Relaxed structures: SnGeSe3

In SnGeSe3, every Se atom was replaced by O or S. Each began in the structure of SnGeSe3, and the atoms and the lattice relaxed within its symmetry.

SnGeSe3 (P-31m), relaxed in r2SCAN+rVV10 (VASP):
{"group": "P-31m", "cell": {"a": 6.679, "c": 6.71}, "sites": [["Ge", "2e", 0, 0, 0.1785], ["Se", "6k", 0, 0.339, 0.2791], ["Sn", "2c", "1/3", "2/3", 0]]}

SnGeSe3 (P-31m), relaxed in rev-vdW-DF2 (VASP):
{"group": "P-31m", "cell": {"a": 6.729, "c": 6.642}, "sites": [["Ge", "2e", 0, 0, 0.1824], ["Se", "6k", 0, 0.3404, 0.2864], ["Sn", "2c", "1/3", "2/3", 0]]}

SnGeSe3 (P-31m), relaxed in LDA (GPAW):
{"group": "P-31m", "cell": {"a": 6.596, "c": 6.432}, "sites": [["Ge", "2e", 0, 0, 0.1852], ["Se", "6k", 0, 0.3427, 0.2907], ["Sn", "2c", "1/3", "2/3", 0]]}

SnGeO3 (P-31m), relaxed in rev-vdW-DF2 (VASP):
{"group": "P-31m", "cell": {"a": 5.597, "c": 4.984}, "sites": [["Ge", "2e", 0, 0, 0.2512], ["O", "6k", 0, 0.3618, 0.2233], ["Sn", "2c", "1/3", "2/3", 0]]}

SnGeO3 (P-31m), relaxed in LDA (GPAW):
{"group": "P-31m", "cell": {"a": 5.497, "c": 4.898}, "sites": [["Ge", "2e", 0, 0, 0.251], ["O", "6k", 0, 0.3626, 0.2229], ["Sn", "2c", "1/3", "2/3", 0]]}

SnGeS3 (P-31m), unstable to distortion according to a learned potential, relaxed in rev-vdW-DF2 (VASP):
{"group": "P-31m", "cell": {"a": 6.434, "c": 6.425}, "sites": [["Ge", "2e", 0, 0, 0.1863], ["S", "6k", 0, 0.3355, 0.2806], ["Sn", "2c", "1/3", "2/3", 0]]}

SnGeS3 (P-31m), unstable to distortion according to a learned potential, relaxed in LDA (GPAW):
{"group": "P-31m", "cell": {"a": 6.317, "c": 6.217}, "sites": [["Ge", "2e", 0, 0, 0.1897], ["S", "6k", 0, 0.3389, 0.2857], ["Sn", "2c", "1/3", "2/3", 0]]}

SnGeS3 (P-31m), held on the lattice of SnGeSe3, relaxed in r2SCAN+rVV10 (VASP):
{"group": "P-31m", "cell": {"a": 6.68, "c": 6.71}, "sites": [["Ge", "2e", 0, 0, 0.1761], ["S", "6k", 0, 0.3256, 0.2566], ["Sn", "2c", "1/3", "2/3", 0]]}

SnGeS3 (P-31m), held on the lattice of SnGeSe3, relaxed in rev-vdW-DF2 (VASP):
{"group": "P-31m", "cell": {"a": 6.73, "c": 6.641}, "sites": [["Ge", "2e", 0, 0, 0.1802], ["S", "6k", 0, 0.326, 0.2636], ["Sn", "2c", "1/3", "2/3", 0]]}

SnGeS3 (P-31m), held on the lattice of SnGeSe3, relaxed in LDA (GPAW):
{"group": "P-31m", "cell": {"a": 6.596, "c": 6.432}, "sites": [["Ge", "2e", 0, 0, 0.1831], ["S", "6k", 0, 0.3299, 0.2671], ["Sn", "2c", "1/3", "2/3", 0]]}
